Relaxed structures: BaO2

Hydrostatic pressure was applied to BaO2. The atoms and the lattice relaxed at each pressure.

BaO2 (I4/mmm), at 2.5 GPa, relaxed in PBEsol (VASP) (doubtful):
{"group": "I4/mmm", "cell": {"a": 3.739, "c": 6.68}, "sites": [["Ba", "2a", 0, 0, 0], ["O", "4e", 0, 0, 0.3896]]}

BaO2 (I4/mmm), at 5 GPa, relaxed in PBEsol (VASP) (doubtful):
{"group": "I4/mmm", "cell": {"a": 3.707, "c": 6.621}, "sites": [["Ba", "2a", 0, 0, 0], ["O", "4e", 0, 0, 0.3889]]}

BaO2 (I4/mmm), at 7.5 GPa, relaxed in PBEsol (VASP) (doubtful):
{"group": "I4/mmm", "cell": {"a": 3.679, "c": 6.569}, "sites": [["Ba", "2a", 0, 0, 0], ["O", "4e", 0, 0, 0.3882]]}

BaO2 (I4/mmm), at 10 GPa, relaxed in PBEsol (VASP) (doubtful):
{"group": "I4/mmm", "cell": {"a": 3.654, "c": 6.523}, "sites": [["Ba", "2a", 0, 0, 0], ["O", "4e", 0, 0, 0.3876]]}
